Magnetic moments of BaCo9P5 (P63/mmc)

The starting structure is that of BaNi9P5 (P63/mmc), with Ni replaced by Co.

Method
VASP relaxed the atoms and the lattice in PBE, with PBE PAW potentials (P, Co, Ba_sv_GW), a 520 eV cutoff, Gaussian smearing of 0.1 eV and 5×5×3 k-points along the computed cell's own vectors. The spins are collinear and spin–orbit coupling is left out, so no moment has an orbital part. An atom's moment is the part within a sphere round it, so the atoms' moments needn't add up to the cell's.

Computing times, on virtual CPUs of a shared server
Method | k-points | Work | Runs | Total CPU time
PBE (VASP) | 5×5×3 | 1 cell of 30 atoms, relaxed | 2 | 1.9 h
A total includes any relaxation, mostly from another method's geometry, and further runs for band edges, spin states, other properties or references, whose cells and meshes can differ.

The PBE formation energy is against the pure elements, each relaxed by the same method, and has no fitted corrections. In a test on known compounds, such values lay typically 0.05 eV per atom from measured enthalpies, and over 0.18 in one case of ten. It doesn't show whether the crystal is stable against other compounds.

Structure
The crystal is hexagonal (P63/mmc). Its 30-atom cell in JSON:
{"lattice_angstrom": [[6.6922, 0.0, 0.0], [-3.3461, 5.7956, 0.0], [0.0, 0.0, 9.9926]], "species": ["P", "P", "P", "P", "P", "P", "P", "P", "P", "P", "Co", "Co", "Co", "Co", "Co", "Co", "Co", "Co", "Co", "Co", "Co", "Co", "Co", "Co", "Co", "Co", "Co", "Co", "Ba", "Ba"], "fractional": [[0.3343, 0.1671, 0.25], [0.1671, 0.3343, 0.75], [0.8329, 0.6657, 0.25], [0.6657, 0.8329, 0.75], [0.6667, 0.3333, 0.9342], [0.3333, 0.6667, 0.4342], [0.3333, 0.6667, 0.0658], [0.6667, 0.3333, 0.5658], [0.1671, 0.8329, 0.75], [0.8329, 0.1671, 0.25], [0.9206, 0.4603, 0.3845], [0.4603, 0.5397, 0.6155], [0.0794, 0.5397, 0.6155], [0.5397, 0.4603, 0.1155], [0.4089, 0.2044, 0.75], [0.2044, 0.4089, 0.25], [0.2044, 0.7956, 0.25], [0.7956, 0.2044, 0.75], [0.7956, 0.5911, 0.75], [0.5911, 0.7956, 0.25], [0.9206, 0.4603, 0.1155], [0.4603, 0.9206, 0.8845], [0.4603, 0.5397, 0.8845], [0.5397, 0.4603, 0.3845], [0.5397, 0.0794, 0.3845], [0.0794, 0.5397, 0.8845], [0.4603, 0.9206, 0.6155], [0.5397, 0.0794, 0.1155], [0.0, 0.0, 0.0], [0.0, 0.0, 0.5]]}

Spin moments in μB, in the same order of atoms:
PBE: 0.00 0.00 0.00 0.00 0.00 0.00 0.00 0.00 0.00 0.00 0.00 0.00 0.00 0.00 0.00 0.00 0.00 0.00 0.00 0.00 0.00 0.00 0.00 0.00 0.00 0.00 0.00 0.00 0.00 0.00

Results
Property | Method and value
Net spin moment of the 30-atom cell | PBE gives 0.00 μB
Formation energy | PBE gives −0.634 eV/atom
Volume | PBE gives 12.92 Å³ per atom

In PBE the state given has no atom with a moment of 0.1 μB or more, and no gap or one of under 0.1 eV. Its spins started with sizes of 2.5 μB on Co. The crystal was relaxed from a start with parallel spins. No antiparallel start was tried, and one might keep its moments. The relaxation kept the symmetry of the atoms and their starting spins. Any distortions of under 0.02 Å were then averaged out.